Relaxed structures: HfMoO5

Biaxial strain was applied to HfMoO5 in the (001) plane. Positive strain is tensile. Indices refer to the conventional cell of the ordered crystal (Pm). The atoms and the rest of the lattice relaxed, so that the only stress is the imposed one.

HfMoO5 (Pm), -1.5% biaxial strain in the (001) plane, relaxed in PBEsol (VASP):
{"group": "Pm", "cell": {"a": 3.853, "b": 3.706, "c": 6.499, "beta": 97.87}, "sites": [["Hf", "1a", 0.2947, 0, 0.2077], ["Mo", "1a", 0.7319, 0, 0.7784], ["O", "1a", 0.204, 0, 0.8382], ["O", "1a", 0.618, 0, 0.5068], ["O", "1a", 0.7534, 0, 0.0901], ["O", "1b", 0.2208, 0.5, 0.2858], ["O", "1b", 0.6771, 0.5, 0.7931]]}

HfMoO5 (Pm), -0.75% biaxial strain in the (001) plane, relaxed in PBEsol (VASP):
{"group": "Pm", "cell": {"a": 3.882, "b": 3.735, "c": 6.475, "beta": 98.18}, "sites": [["Hf", "1a", 0.295, 0, 0.2073], ["Mo", "1a", 0.7326, 0, 0.7808], ["O", "1a", 0.203, 0, 0.8382], ["O", "1a", 0.6099, 0, 0.5081], ["O", "1a", 0.7526, 0, 0.0915], ["O", "1b", 0.2222, 0.5, 0.28], ["O", "1b", 0.6846, 0.5, 0.7941]]}

HfMoO5 (Pm), +0.75% biaxial strain in the (001) plane, relaxed in PBEsol (VASP):
{"group": "Pm", "cell": {"a": 3.94, "b": 3.791, "c": 6.441, "beta": 98.91}, "sites": [["Hf", "1a", 0.2968, 0, 0.2066], ["Mo", "1a", 0.7337, 0, 0.7854], ["O", "1a", 0.1992, 0, 0.8387], ["O", "1a", 0.5956, 0, 0.5109], ["O", "1a", 0.752, 0, 0.0942], ["O", "1b", 0.2279, 0.5, 0.2681], ["O", "1b", 0.6948, 0.5, 0.7961]]}

HfMoO5 (Pm), +1.5% biaxial strain in the (001) plane, relaxed in PBEsol (VASP):
{"group": "Pm", "cell": {"a": 3.97, "b": 3.819, "c": 6.433, "beta": 99.37}, "sites": [["Hf", "1a", 0.2985, 0, 0.2062], ["Mo", "1a", 0.7338, 0, 0.7876], ["O", "1a", 0.1964, 0, 0.839], ["O", "1a", 0.5894, 0, 0.5124], ["O", "1a", 0.7522, 0, 0.0955], ["O", "1b", 0.2325, 0.5, 0.2621], ["O", "1b", 0.6973, 0.5, 0.7972]]}

HfMoO5 (Pm), +1.5% biaxial strain in the (001) plane, other dimensions held, relaxed in PBEsol (VASP):
{"group": "Pm", "cell": {"a": 3.97, "b": 3.819, "c": 6.458, "beta": 98.65}, "sites": [["Hf", "1a", 0.2967, 0, 0.2067], ["Mo", "1a", 0.7349, 0, 0.7865], ["O", "1a", 0.1973, 0, 0.8393], ["O", "1a", 0.591, 0, 0.5131], ["O", "1a", 0.7502, 0, 0.0943], ["O", "1b", 0.2304, 0.5, 0.2636], ["O", "1b", 0.6995, 0.5, 0.7965]]}
